Relaxed structures from a DFT study of C on Zr's site in ZrO2 (P42/nmc)

They can include metastable forms and reference structures, such as a clean host or a free molecule. Learned potentials proposed many of the starting structures, and made any amorphous part.

A periodic cell (CO40Zr19, charge +2), relaxed in r2SCAN:
60
Lattice="3.6008 7.2017 -5.2272 3.6008 7.2017 5.2272 7.2017 -3.6008 -5.2272" pbc="T T T"
O 9.963 2.866 -8.084
O 9.984 6.049 -8.055
O 7.974 4.413 -7.721
Zr 6.236 4.48 -6.629
Zr 9.692 4.528 -6.491
O 6.172 6.229 -5.591
O 6.345 2.803 -5.508
O 13.432 9.946 -5.474
O 9.869 2.692 -5.42
O 9.777 6.393 -5.405
O 8.059 0.95 -5.113
O 11.909 7.942 -5.121
O 8.095 4.549 -5.047
O 7.846 8.144 -4.759
O 4.679 8.084 -4.732
O 5.23 0.85 -4.603
Zr 4.441 6.124 -4.059
Zr 8.097 -0.802 -4.012
Zr 8.033 2.727 -3.979
Zr 11.663 9.919 -3.987
Zr 8.063 10.049 -4.034
Zr 4.471 2.631 -3.911
Zr 7.993 6.311 -3.906
Zr 11.553 6.391 -3.836
O 2.617 2.561 -3.007
O 6.186 6.042 -2.97
O 6.279 10.143 -2.978
O 9.778 9.739 -2.898
O 9.852 2.575 -2.839
O 6.281 2.846 -2.843
O 9.795 6.524 -2.825
O 7.971 0.929 -2.506
O 4.385 4.415 -2.496
O 8.156 4.504 -2.467
O 11.749 8.184 -2.489
O 8.122 11.765 -2.519
O 4.501 0.874 -2.203
O 7.841 7.971 -1.954
Zr 6.285 4.508 -1.483
Zr 6.249 11.687 -1.493
Zr 2.683 4.624 -1.391
Zr 2.646 0.934 -1.281
Zr 6.323 0.878 -1.313
Zr 9.81 4.479 -1.301
Zr 9.948 8.118 -1.246
O 4.527 8.174 -1.19
C 7.034 8.009 -0.924
O 2.74 2.834 -0.371
O 6.675 6.877 -0.393
O 6.767 9.162 -0.408
O 6.356 2.615 -0.25
O 10.059 6.194 -0.289
O 4.76 4.678 0.102
O 7.84 11.554 0.086
O 7.952 4.568 0.15
O 4.377 8.169 0.258
Zr 8.166 6.278 1.335
Zr 4.445 6.321 1.355
O 6.3 6.387 2.234
O 4.379 8.09 2.859

A periodic cell (CO40Zr19, charge +4), relaxed in r2SCAN:
60
Lattice="3.6008 7.2017 -5.2272 3.6008 7.2017 5.2272 7.2017 -3.6008 -5.2272" pbc="T T T"
O 9.908 2.771 -8.08
O 10.005 6.048 -7.954
O 8.007 4.466 -7.677
Zr 6.237 4.415 -6.487
Zr 9.741 4.382 -6.548
Zr 9.925 7.919 -6.38
O 6.347 6.271 -5.523
O 13.324 9.984 -5.485
O 6.116 2.605 -5.417
O 10.01 2.657 -5.399
O 9.939 6.11 -5.316
O 8.125 0.906 -5.101
O 8.05 4.359 -5.083
O 4.412 4.567 -4.999
O 11.878 7.902 -5.046
O 8.19 8.033 -4.774
Zr 8.037 6.138 -3.959
Zr 8.121 9.934 -3.954
Zr 11.705 9.873 -4.016
Zr 8.139 -0.835 -3.925
Zr 8.1 2.631 -3.868
Zr 4.553 6.292 -3.875
Zr 4.499 2.816 -3.849
Zr 11.586 6.288 -3.793
O 6.307 10.237 -3.056
O 2.681 2.518 -2.985
O 6.326 6.027 -2.865
O 9.873 2.489 -2.83
O 6.306 2.81 -2.847
O 9.91 9.742 -2.845
O 9.793 6.476 -2.734
O 8.239 4.411 -2.461
O 11.81 8.052 -2.465
O 7.961 0.889 -2.42
O 4.441 4.415 -2.419
O 8.173 11.711 -2.403
O 4.615 0.801 -2.313
O 4.608 7.953 -2.039
O 7.887 8.338 -1.945
Zr 2.689 0.869 -1.403
Zr 6.356 4.346 -1.442
Zr 10.086 8.104 -1.35
Zr 6.25 11.716 -1.408
Zr 2.748 4.514 -1.3
Zr 9.848 4.597 -1.179
O 5.425 7.546 -0.933
C 7.365 8.64 -0.817
O 6.77 9.751 -0.537
O 2.852 2.69 -0.366
O 6.447 2.56 -0.255
O 9.854 6.381 -0.091
O 4.797 4.556 0.171
O 7.87 4.667 0.151
O 4.772 8.003 0.276
O 7.725 7.979 0.263
O 0.923 0.915 0.356
Zr 4.434 6.175 1.415
Zr 8.218 6.226 1.484
O 6.302 6.406 2.235
O 4.364 8.099 2.859

A periodic cell (CO40Zr19, charge +4, atomic moments summing to 1.7 μB), relaxed in r2SCAN:
60
Lattice="3.6008 7.2017 -5.2272 3.6008 7.2017 5.2272 7.2017 -3.6008 -5.2272" pbc="T T T"
O 10.009 2.847 -8.008
O 10.101 5.983 -7.934
O 8.032 4.47 -7.632
Zr 6.244 4.36 -6.517
Zr 9.772 4.441 -6.376
O 6.301 6.221 -5.575
O 6.13 2.596 -5.397
O 9.898 2.615 -5.357
O 9.783 6.281 -5.36
O 13.398 9.964 -5.406
O 8.088 0.912 -5.111
O 4.365 4.464 -5.053
O 11.89 7.9 -5.061
O 8.073 4.392 -5.047
O 8.005 8.102 -4.782
Zr 8.152 -0.816 -3.992
Zr 4.505 6.2 -4.016
Zr 8.026 6.205 -3.971
Zr 11.733 9.855 -3.964
Zr 8.119 10.016 -3.977
Zr 8.134 2.642 -3.859
Zr 4.497 2.74 -3.813
Zr 11.572 6.234 -3.818
Zr 4.657 -1.028 -3.706
O 2.664 2.482 -2.998
O 6.3 10.2 -3.029
O 6.291 5.951 -2.949
O 9.885 2.544 -2.762
O 6.316 2.766 -2.799
O 9.795 6.485 -2.75
O 9.904 9.771 -2.831
O 7.995 0.902 -2.45
O 4.434 4.368 -2.453
O 11.827 8.143 -2.471
O 8.224 4.425 -2.434
O 8.176 11.712 -2.427
O 4.642 0.803 -2.337
O 4.799 7.873 -2.099
O 7.923 8.342 -1.947
Zr 6.351 4.342 -1.442
Zr 10.104 8.095 -1.352
Zr 6.276 11.682 -1.416
Zr 2.725 0.883 -1.337
Zr 2.753 4.562 -1.318
O 5.57 7.345 -1.266
Zr 6.363 0.81 -1.209
Zr 9.842 4.562 -1.18
C 7.415 8.623 -0.808
O 6.705 9.658 -0.532
O 2.823 2.763 -0.363
O 6.424 2.58 -0.201
O 9.878 6.348 -0.092
O 4.805 4.658 0.139
O 7.896 4.637 0.178
O 7.781 7.943 0.249
O 1.002 0.901 0.412
O 4.252 8.097 0.401
Zr 4.431 6.317 1.423
O 6.32 6.457 2.168
O 4.401 8.112 3.007

A periodic cell (CO40Zr19, charge -2), relaxed in r2SCAN:
60
Lattice="3.6008 7.2017 -5.2272 3.6008 7.2017 5.2272 7.2017 -3.6008 -5.2272" pbc="T T T"
O 9.831 2.294 -8.421
O 8.064 4.423 -7.693
Zr 6.298 4.492 -6.475
Zr 9.888 4.66 -6.487
O 9.552 2.741 -5.795
O 13.863 9.82 -5.753
O 6.466 2.704 -5.52
O 6.286 6.288 -5.512
O 9.766 6.464 -5.455
O 4.644 4.385 -5.004
O 8.077 4.562 -5.025
O 11.661 8.144 -5.02
O 7.972 0.802 -4.92
O 7.793 8.16 -4.557
Zr 8.145 2.68 -4
Zr 4.47 6.3 -4.004
Zr 8.047 6.244 -3.928
Zr 11.692 6.312 -3.918
Zr 8.108 -1.027 -3.843
Zr 4.437 2.652 -3.809
Zr 11.501 9.807 -3.807
O 9.983 2.883 -3.138
O 6.381 2.73 -2.881
O 6.241 6.081 -2.935
O 6.282 -0.734 -2.774
O 2.627 2.713 -2.786
O 9.798 6.441 -2.83
O 9.684 9.68 -2.801
O 6.295 10.046 -2.849
O 4.132 7.999 -2.628
O 4.504 4.383 -2.362
O 8.131 4.509 -2.397
O 8.186 11.79 -2.448
O 8.227 1.061 -2.346
O 11.626 8.054 -2.331
O 4.538 1.267 -2.01
O 7.749 7.983 -1.802
C 6.606 7.998 -1.516
Zr 6.443 1.018 -1.367
Zr 9.925 4.385 -1.406
Zr 2.701 4.538 -1.401
Zr 6.308 4.545 -1.392
Zr 2.713 0.959 -1.218
Zr 6.395 11.516 -1.245
Zr 9.979 8.026 -1.106
O 2.689 2.804 -0.218
O 6.176 2.775 -0.175
O 9.892 6.14 -0.227
O 6.458 6.109 -0.081
O 6.306 9.946 -0.023
O 1.02 0.918 0.188
O 8.285 4.252 0.198
O 4.337 4.716 0.173
O 4.212 8.139 0.272
O 8.459 8.048 0.597
Zr 4.397 2.934 1.2
Zr 8.155 6.095 1.201
Zr 4.708 6.44 1.318
O 6.458 6.502 2.415
O 4.538 8.18 2.828

A periodic cell (CO40Zr19, charge -4), relaxed in r2SCAN:
60
Lattice="3.6008 7.2017 -5.2272 3.6008 7.2017 5.2272 7.2017 -3.6008 -5.2272" pbc="T T T"
O 9.931 2.566 -8.185
O 8.16 4.583 -7.531
Zr 10.015 4.522 -6.643
Zr 6.362 4.525 -6.464
O 9.475 2.769 -5.696
O 9.705 6.317 -5.598
O 13.47 9.772 -5.614
O 6.161 2.653 -5.536
O 6.309 6.438 -5.459
O 8.115 8.225 -5.098
O 4.543 4.564 -5.001
O 8.096 0.858 -4.895
O 11.665 7.953 -4.929
O 7.824 4.533 -4.823
Zr 8.103 6.448 -3.984
Zr 8.181 -0.973 -3.922
Zr 8.187 2.707 -3.91
Zr 4.485 2.757 -3.863
Zr 11.745 6.082 -3.942
Zr 4.577 6.365 -3.912
Zr 11.723 9.771 -3.938
Zr 8.118 9.967 -3.916
O 10.002 2.79 -3.025
O 9.908 6.111 -2.96
O 6.362 -0.772 -2.925
O 6.337 2.615 -2.876
O 6.337 6.099 -2.925
O 6.346 10.098 -2.938
O 9.928 10.145 -2.933
O 2.566 2.939 -2.741
O 4.451 8.091 -2.559
O 8.263 8.138 -2.636
O 4.53 0.984 -2.397
O 8.188 0.991 -2.264
O 4.478 4.418 -2.334
O 11.533 8.227 -2.32
O 8.153 11.786 -2.338
O 8.114 4.323 -2.229
Zr 2.787 0.956 -1.379
Zr 6.35 0.95 -1.356
Zr 6.275 4.513 -1.412
Zr 9.925 4.416 -1.336
Zr 2.588 4.517 -1.264
Zr 9.768 8.102 -1.349
Zr 6.404 11.542 -1.298
O 6.378 2.757 -0.25
O 9.816 6.338 -0.344
O 2.617 2.659 -0.24
O 6.357 9.716 -0.223
O 6.377 5.904 0.001
O 7.898 7.992 0.147
O 0.798 0.891 0.16
O 4.075 7.998 0.233
O 4.235 4.577 0.255
O 8.464 4.403 0.395
C 6.692 8.571 0.6
Zr 8.141 6.169 1.293
Zr 4.752 6.375 1.296
O 6.419 6.295 2.5
O 4.593 8.071 2.821

A periodic cell (CO40Zr19, charge -3, atomic moments summing to 0.7 μB), relaxed in r2SCAN:
60
Lattice="3.6008 7.2017 -5.2272 3.6008 7.2017 5.2272 7.2017 -3.6008 -5.2272" pbc="T T T"
O 9.971 2.575 -8.17
O 8.174 4.494 -7.65
Zr 10.016 4.462 -6.635
Zr 6.401 4.519 -6.5
O 9.473 2.706 -5.694
O 9.993 6.284 -5.603
O 13.606 9.907 -5.577
O 6.2 2.689 -5.493
O 6.186 6.398 -5.475
O 8.128 8.014 -5.095
O 7.955 4.565 -4.967
O 8.057 0.801 -4.921
O 4.445 4.533 -4.867
O 11.809 8.024 -4.916
Zr 11.76 6.016 -4.081
Zr 8.167 2.689 -3.993
Zr 4.519 6.467 -4.005
Zr 8.111 9.798 -4.003
Zr 11.719 9.776 -3.871
Zr 8.261 -0.899 -3.766
Zr 8.076 6.317 -3.843
Zr 4.495 2.84 -3.722
O 6.291 -0.767 -2.97
O 9.905 2.685 -2.958
O 10 6.183 -2.968
O 6.4 2.689 -2.88
O 6.259 6.048 -2.94
O 9.854 10.122 -2.908
O 6.446 10.177 -2.889
O 2.52 2.929 -2.749
O 4.467 8.125 -2.553
O 8.214 8.1 -2.613
O 8.155 4.517 -2.386
O 8.148 0.879 -2.284
O 4.512 1.131 -2.346
O 11.553 8.335 -2.27
O 4.506 4.284 -2.155
O 8.202 11.991 -2.201
Zr 2.75 0.915 -1.362
Zr 6.312 0.889 -1.357
Zr 6.381 4.503 -1.359
Zr 9.95 4.508 -1.377
Zr 9.774 8.157 -1.37
Zr 6.395 11.698 -1.307
Zr 2.61 4.457 -1.235
O 9.598 6.359 -0.423
O 6.378 9.746 -0.312
O 2.714 2.607 -0.18
O 6.28 2.676 -0.243
O 6.308 5.978 -0.025
O 0.772 1.052 0.146
O 8.246 4.343 0.206
O 4.076 7.852 0.245
O 7.866 8.091 0.207
O 4.201 4.531 0.392
C 6.639 8.622 0.443
Zr 8.14 6.101 1.191
Zr 4.721 6.251 1.379
O 6.509 6.345 2.468
O 4.582 8.017 2.787

A periodic cell (CO40Zr19, charge -1, atomic moments summing to 0.7 μB), relaxed in r2SCAN:
60
Lattice="3.6008 7.2017 -5.2272 3.6008 7.2017 5.2272 7.2017 -3.6008 -5.2272" pbc="T T T"
O 9.949 2.854 -8.095
O 8.05 4.52 -7.594
Zr 6.301 4.472 -6.539
Zr 9.791 4.566 -6.539
O 6.364 2.71 -5.512
O 10.038 2.785 -5.51
O 6.191 6.244 -5.481
O 13.588 9.858 -5.535
O 10.01 6.33 -5.447
O 8.041 8.043 -5.061
O 8.158 4.551 -4.982
O 8.232 0.974 -4.929
O 11.777 8.135 -4.936
O 4.501 8.06 -4.722
Zr 4.468 6.124 -4.004
Zr 8.107 -0.848 -3.914
Zr 4.532 2.592 -3.919
Zr 8.113 2.748 -3.907
Zr 8.102 9.8 -3.938
Zr 11.734 9.923 -3.92
Zr 8 6.361 -3.811
Zr 11.64 6.407 -3.825
O 6.346 10.243 -3.068
O 2.696 2.634 -2.993
O 6.276 -0.965 -2.874
O 6.294 2.728 -2.904
O 9.907 2.651 -2.905
O 6.221 6.1 -2.916
O 9.915 9.928 -2.897
O 9.854 6.287 -2.845
O 8.129 8.124 -2.527
O 4.523 0.92 -2.37
O 4.414 4.466 -2.395
O 8.182 11.798 -2.397
O 8.035 0.924 -2.336
O 8.102 4.477 -2.314
O 11.702 8.104 -2.348
O 4.643 8.498 -1.912
Zr 9.761 8.099 -1.363
Zr 6.311 11.668 -1.434
Zr 2.691 0.856 -1.344
Zr 6.291 0.897 -1.293
Zr 6.223 4.546 -1.341
Zr 9.893 4.491 -1.262
Zr 2.676 4.515 -1.242
C 5.45 8.542 -0.825
O 6.056 9.738 -0.507
O 2.62 2.656 -0.368
O 6.317 2.698 -0.263
O 10.043 6.325 -0.293
O 6.31 6.063 -0.064
O 4.398 4.429 0.213
O 7.96 11.525 0.17
O 8.293 4.48 0.29
O 4.723 8.149 0.326
O 8.275 8.075 0.259
Zr 8.053 6.308 1.25
Zr 4.574 6.192 1.277
O 6.332 6.401 2.404
O 4.47 8.12 2.932

A periodic cell (CO40Zr19, charge +1, atomic moments summing to 0.9 μB), relaxed in r2SCAN:
60
Lattice="3.6008 7.2017 -5.2272 3.6008 7.2017 5.2272 7.2017 -3.6008 -5.2272" pbc="T T T"
O 9.999 2.85 -8.072
O 10.04 6.048 -8.029
O 8.07 4.395 -7.685
Zr 6.359 4.427 -6.606
Zr 10.037 4.496 -6.456
O 6.31 6.207 -5.608
O 9.946 2.616 -5.453
O 6.326 2.794 -5.405
O 9.815 6.406 -5.446
O 13.408 9.959 -5.428
O 8.237 4.466 -5.067
O 8.017 0.91 -5.027
O 11.903 7.98 -5.03
O 11.286 4.587 -4.753
O 4.68 8.031 -4.816
O 7.952 8.144 -4.792
Zr 4.481 6.146 -3.987
Zr 8.067 6.232 -4.02
Zr 8.121 10.035 -3.985
Zr 8.183 -0.916 -3.943
Zr 4.536 2.63 -3.874
Zr 8.107 2.708 -3.907
Zr 11.702 9.905 -3.926
Zr 11.531 6.364 -3.811
O 6.287 5.911 -3.077
O 6.347 10.344 -3.056
O 2.653 2.58 -3.049
O 9.92 2.608 -2.825
O 6.321 2.83 -2.799
O 9.732 6.622 -2.78
O 9.771 9.705 -2.781
O 8.02 0.947 -2.412
O 4.428 4.435 -2.416
O 8.206 4.5 -2.439
O 11.75 8.199 -2.415
O 8.225 11.826 -2.42
O 4.586 0.92 -2.236
O 4.944 8.1 -2.055
O 7.34 8.065 -2.02
Zr 6.315 11.728 -1.453
Zr 2.692 4.549 -1.368
Zr 6.312 4.615 -1.407
Zr 2.704 0.894 -1.306
Zr 9.856 4.472 -1.265
C 6.134 7.979 -1.293
Zr 6.367 0.962 -1.242
Zr 9.918 8.105 -1.15
O 6.09 6.768 -0.551
O 6.35 9.168 -0.545
O 2.719 2.769 -0.369
O 6.421 2.666 -0.163
O 10.04 6.197 -0.205
O 4.762 4.591 0.178
O 7.94 4.632 0.18
O 7.808 11.551 0.171
O 8.549 8.043 0.458
Zr 4.54 6.368 1.282
Zr 8.265 6.271 1.383
O 6.379 6.482 2.197
O 4.434 8.159 2.983

A periodic cell (CO40Zr19, charge +3, atomic moments summing to 0.9 μB), relaxed in r2SCAN:
60
Lattice="3.6008 7.2017 -5.2272 3.6008 7.2017 5.2272 7.2017 -3.6008 -5.2272" pbc="T T T"
O 9.931 2.785 -8.047
O 10.107 6 -7.953
O 8.059 4.501 -7.622
Zr 6.29 4.375 -6.519
Zr 9.894 4.427 -6.411
O 6.337 6.229 -5.595
O 6.131 2.618 -5.411
O 9.922 2.578 -5.396
O 9.797 6.29 -5.387
O 13.388 9.969 -5.427
O 8.058 0.903 -5.078
O 8.116 4.377 -5.046
O 4.356 4.494 -5.014
O 11.884 7.924 -5.03
O 8.013 8.102 -4.803
Zr 8.182 -0.839 -3.957
Zr 8.034 6.191 -4
Zr 11.726 9.851 -3.973
Zr 8.138 9.998 -3.958
Zr 8.145 2.644 -3.86
Zr 4.492 2.756 -3.853
Zr 4.503 6.237 -3.922
Zr 11.552 6.243 -3.812
Zr 4.66 -1.023 -3.717
O 6.334 10.28 -3.054
O 2.665 2.521 -3.008
O 6.312 5.919 -2.98
O 9.91 2.557 -2.786
O 6.309 2.778 -2.826
O 9.762 6.483 -2.756
O 9.914 9.787 -2.837
O 4.642 0.806 -2.357
O 8.016 0.918 -2.418
O 4.426 4.375 -2.421
O 8.222 4.407 -2.421
O 11.766 8.105 -2.438
O 8.206 11.74 -2.392
O 4.797 7.829 -2.035
O 7.898 8.371 -1.986
Zr 6.337 4.362 -1.445
Zr 6.307 11.703 -1.399
Zr 2.737 0.874 -1.347
Zr 2.707 4.519 -1.338
Zr 10.043 8.085 -1.32
Zr 6.365 0.815 -1.226
Zr 9.846 4.551 -1.188
O 5.683 7.326 -1.162
C 7.29 8.573 -0.859
O 6.656 9.664 -0.547
O 2.781 2.737 -0.362
O 6.411 2.58 -0.224
O 9.873 6.333 -0.097
O 4.814 4.608 0.172
O 7.88 4.634 0.186
O 7.79 7.953 0.21
O 0.989 0.888 0.442
O 4.19 8.098 0.454
Zr 4.446 6.289 1.374
O 6.321 6.48 2.14
O 4.415 8.156 3.037

A periodic cell (CO40Zr19, charge +3, atomic moments summing to 0.8 μB), relaxed in r2SCAN:
60
Lattice="3.6008 7.2017 -5.2272 3.6008 7.2017 5.2272 7.2017 -3.6008 -5.2272" pbc="T T T"
O 9.925 2.765 -8.116
O 10.093 6.104 -7.954
O 8.065 4.436 -7.657
Zr 6.322 4.43 -6.602
Zr 9.947 4.488 -6.417
O 9.94 2.601 -5.48
O 6.309 6.169 -5.497
O 13.495 10.008 -5.456
O 6.359 2.792 -5.389
O 9.805 6.405 -5.371
O 8.237 4.458 -5.068
O 8.05 0.907 -5.028
O 11.921 7.984 -5.042
O 7.908 8.139 -4.727
Zr 4.413 6.212 -4.055
Zr 8.124 6.235 -4.056
Zr 8.2 -0.881 -3.974
Zr 8.105 10.035 -4.005
Zr 4.602 2.662 -3.92
Zr 8.136 2.697 -3.921
Zr 11.688 9.859 -3.895
Zr 4.694 -0.915 -3.791
Zr 11.561 6.348 -3.773
O 2.74 2.679 -3.111
O 6.356 10.244 -3.018
O 6.332 2.749 -2.77
O 9.945 2.695 -2.833
O 6.391 6.57 -2.812
O 9.769 9.693 -2.766
O 9.698 6.603 -2.714
O 8.109 4.535 -2.483
O 4.604 4.591 -2.521
O 8.222 11.83 -2.487
O 8.094 0.978 -2.438
O 11.765 8.148 -2.394
O 4.606 0.835 -2.202
O 4.726 7.841 -2.099
C 5.858 7.251 -1.747
O 6.962 8.421 -1.472
Zr 6.362 11.808 -1.475
Zr 2.809 4.544 -1.448
Zr 2.716 0.878 -1.274
Zr 6.431 0.886 -1.296
Zr 6.356 4.385 -1.305
Zr 9.824 4.549 -1.311
Zr 10.025 8.1 -1.118
O 6.518 9.349 -0.656
O 5.934 6.505 -0.638
O 2.751 2.777 -0.411
O 6.399 2.619 -0.172
O 10.03 6.194 -0.139
O 4.673 4.528 0.118
O 7.884 11.595 0.11
O 7.943 4.611 0.193
O 1.14 0.87 0.403
O 8.5 8.042 0.429
O 4.126 8.191 0.462
Zr 4.536 6.355 1.234
O 6.355 6.503 2.178
O 4.448 8.291 3.012

A periodic cell (CO40Zr19, charge +2), relaxed in r2SCAN:
60
Lattice="3.6008 7.2017 -5.2272 3.6008 7.2017 5.2272 7.2017 -3.6008 -5.2272" pbc="T T T"
O 9.945 2.91 -8.143
O 10.031 6.123 -8.006
O 8.094 4.518 -7.626
Zr 6.263 4.46 -6.601
Zr 9.777 4.476 -6.508
O 6.369 2.692 -5.507
O 10.118 2.723 -5.488
O 6.23 6.228 -5.499
O 13.514 9.887 -5.514
O 10.043 6.251 -5.334
O 4.485 4.384 -5.114
O 8.083 7.994 -5.065
O 11.688 8.217 -5.056
O 8.219 0.923 -5.028
O 8.187 4.497 -5.032
Zr 4.389 6.191 -4.177
Zr 8.189 -0.841 -3.977
Zr 4.398 2.591 -4.02
Zr 8.042 2.704 -3.941
Zr 8.287 6.314 -3.851
Zr 11.819 6.591 -3.853
Zr 8.062 9.741 -3.86
Zr 11.695 9.997 -3.908
O 6.254 2.726 -2.853
O 9.793 2.787 -2.879
O 6.291 9.998 -2.865
O 9.902 10.018 -2.896
O 6.105 6.708 -2.849
O 2.764 2.673 -2.692
O 10.006 6.202 -2.74
O 8.305 8.055 -2.56
O 4.498 4.622 -2.478
O 4.558 0.761 -2.383
O 8.048 0.889 -2.431
O 7.965 4.663 -2.421
O 11.763 8.18 -2.424
O 8.037 11.726 -2.402
C 5.604 7.112 -1.696
O 4.733 8.037 -1.701
Zr 6.354 0.818 -1.296
Zr 6.211 4.284 -1.34
Zr 2.779 4.46 -1.28
Zr 9.75 4.513 -1.302
Zr 9.841 8.072 -1.281
Zr 6.231 11.509 -1.303
Zr 2.824 0.856 -1.234
O 5.918 6.446 -0.636
O 6.269 2.601 -0.257
O 2.743 2.654 -0.196
O 9.939 6.274 -0.183
O 6.191 9.944 -0.019
O 4.555 4.375 0.163
O 7.992 4.556 0.155
O 0.923 0.9 0.282
O 8.254 8.047 0.26
Zr 4.42 6.029 1.364
Zr 8.249 6.316 1.362
O 4.559 8.099 1.502
O 6.327 6.192 2.185
O 4.521 7.964 2.959

A periodic cell (CO40Zr19), relaxed in r2SCAN:
60
Lattice="3.6008 7.2017 -5.2272 3.6008 7.2017 5.2272 7.2017 -3.6008 -5.2272" pbc="T T T"
O 10.041 2.884 -8.061
O 8.017 4.395 -7.608
Zr 6.294 4.461 -6.567
Zr 9.869 4.535 -6.457
O 9.823 2.651 -5.478
O 6.268 6.223 -5.517
O 9.831 6.391 -5.48
O 13.498 9.832 -5.46
O 6.34 2.778 -5.44
O 7.964 0.918 -5.016
O 8.208 4.522 -5.001
O 11.813 8.028 -5.003
O 7.952 8.139 -4.907
Zr 8.079 -0.919 -4.017
Zr 4.505 6.109 -4.009
Zr 7.994 6.288 -3.951
Zr 8.109 9.973 -3.985
Zr 4.573 2.607 -3.924
Zr 8.127 2.698 -3.899
Zr 11.528 6.3 -3.887
Zr 11.734 9.849 -3.894
O 6.255 5.957 -2.972
O 6.363 -1.182 -2.878
O 9.934 2.617 -2.851
O 9.713 6.664 -2.861
O 6.318 2.732 -2.837
O 9.816 9.687 -2.834
O 8.217 11.738 -2.458
O 8.007 0.926 -2.377
O 4.426 4.391 -2.438
O 8.183 4.482 -2.374
O 11.787 8.141 -2.405
O 4.554 0.878 -2.316
O 5.141 8.343 -2.221
O 7.425 8.287 -2.248
C 6.296 8.693 -1.746
Zr 6.31 11.695 -1.48
Zr 2.671 0.871 -1.359
Zr 6.314 0.972 -1.273
Zr 2.725 4.546 -1.334
Zr 6.305 4.595 -1.323
Zr 9.878 4.391 -1.232
Zr 9.941 8.11 -1.209
O 6.337 9.594 -0.796
O 2.579 2.71 -0.498
O 10.024 6.213 -0.305
O 6.34 2.705 -0.186
O 6.336 6.222 -0.131
O 4.495 4.51 0.127
O 7.937 11.557 0.142
O 0.958 0.8 0.344
O 8.17 4.45 0.258
O 8.428 8.028 0.327
O 4.181 8.114 0.332
Zr 4.589 6.318 1.212
Zr 8.074 6.258 1.271
O 2.69 3.268 1.959
O 6.265 9.704 2.007
O 6.309 6.421 2.374
O 4.405 8.197 2.908

A periodic cell (CO40Zr19, charge -1, atomic moments summing to 0.7 μB), relaxed in r2SCAN:
60
Lattice="3.6008 7.2017 -5.2272 3.6008 7.2017 5.2272 7.2017 -3.6008 -5.2272" pbc="T T T"
O 9.871 2.686 -8.135
O 8.082 4.52 -7.613
Zr 10.012 4.523 -6.599
Zr 6.309 4.501 -6.489
O 6.384 6.356 -5.628
O 6.238 2.652 -5.52
O 9.829 2.702 -5.518
O 9.772 6.31 -5.541
O 13.517 9.915 -5.505
O 8.027 0.859 -5.006
O 8.006 4.469 -4.966
O 4.598 4.573 -5.033
O 11.532 8.139 -4.977
O 8.059 8.163 -4.773
Zr 8.058 2.681 -3.951
Zr 4.39 2.816 -3.956
Zr 11.724 6.302 -4.004
Zr 4.472 6.422 -3.964
Zr 8.073 6.28 -3.927
Zr 11.65 9.881 -3.935
Zr 8.183 -0.944 -3.83
O 6.229 5.982 -3.087
O 6.319 -0.857 -2.871
O 9.876 2.699 -2.911
O 6.287 2.802 -2.92
O 9.919 6.395 -2.91
O 9.831 9.769 -2.887
O 6.364 10.128 -2.936
O 2.637 2.63 -2.839
O 4.436 8.1 -2.549
O 4.401 4.411 -2.417
O 8.159 4.519 -2.373
O 11.733 8.119 -2.387
O 8.171 11.772 -2.417
O 8.08 0.945 -2.346
O 4.521 0.951 -2.335
O 7.946 7.74 -1.978
Zr 6.284 4.544 -1.464
Zr 2.707 0.968 -1.355
Zr 6.351 11.662 -1.354
Zr 6.301 0.925 -1.297
Zr 9.895 4.507 -1.32
Zr 2.679 4.553 -1.338
Zr 9.992 8.056 -1.327
C 7.2 7.654 -0.859
O 6.649 6.462 -0.521
O 2.805 2.791 -0.276
O 6.199 2.754 -0.322
O 9.79 6.277 -0.256
O 6.289 10.137 -0.088
O 0.968 0.975 0.15
O 4.655 4.707 0.152
O 4.314 8.135 0.234
O 8.038 4.451 0.257
O 7.945 8.094 0.254
Zr 4.513 2.899 1.196
Zr 8.138 6.201 1.347
Zr 4.429 6.427 1.312
O 6.298 6.409 2.193
O 4.463 8.095 2.838

A periodic cell (CO40Zr19, charge -2), relaxed in r2SCAN:
60
Lattice="3.6008 7.2017 -5.2272 3.6008 7.2017 5.2272 7.2017 -3.6008 -5.2272" pbc="T T T"
O 9.849 2.569 -8.123
O 8.099 4.556 -7.578
Zr 6.349 4.463 -6.496
Zr 9.981 4.554 -6.547
O 6.294 2.733 -5.47
O 9.8 2.696 -5.544
O 6.315 6.26 -5.505
O 9.787 6.364 -5.454
O 13.52 9.819 -5.512
O 4.44 4.471 -4.979
O 11.793 7.973 -4.985
O 7.957 0.896 -4.943
O 8.074 4.481 -4.941
O 7.88 8.133 -4.725
Zr 8.057 -1.039 -3.978
Zr 4.518 2.662 -3.905
Zr 8.129 2.656 -3.895
Zr 7.952 6.227 -3.929
Zr 4.462 6.276 -3.897
Zr 11.686 9.759 -3.94
Zr 8.101 9.962 -3.886
Zr 11.486 6.265 -3.838
O 6.23 10.297 -3.122
O 6.309 2.747 -2.881
O 9.976 2.652 -2.904
O 6.228 6.054 -2.901
O 9.924 9.835 -2.856
O 6.287 -0.763 -2.832
O 9.683 6.523 -2.825
O 4.311 8.11 -2.587
O 8.231 11.75 -2.407
O 8.092 1.101 -2.282
O 4.427 4.382 -2.343
O 8.124 4.455 -2.328
O 11.645 8.027 -2.336
O 4.483 1.127 -2.148
O 7.876 8.496 -2.019
Zr 6.377 11.671 -1.424
Zr 2.634 0.89 -1.322
Zr 6.326 0.92 -1.338
Zr 9.867 4.374 -1.274
Zr 2.645 4.519 -1.326
Zr 6.245 4.507 -1.338
C 6.766 8.514 -1.26
Zr 9.871 8.064 -1.179
O 6.658 9.7 -0.646
O 2.495 2.705 -0.42
O 9.967 6.176 -0.262
O 6.285 2.68 -0.205
O 6.345 6.034 -0.046
O 0.936 0.785 0.17
O 4.367 4.488 0.209
O 8.247 4.374 0.303
O 4.263 8.13 0.285
O 8.433 8.009 0.499
Zr 4.599 6.338 1.202
Zr 8.062 6.18 1.287
O 6.218 9.834 2.083
O 6.313 6.497 2.386
O 4.398 8.206 2.854
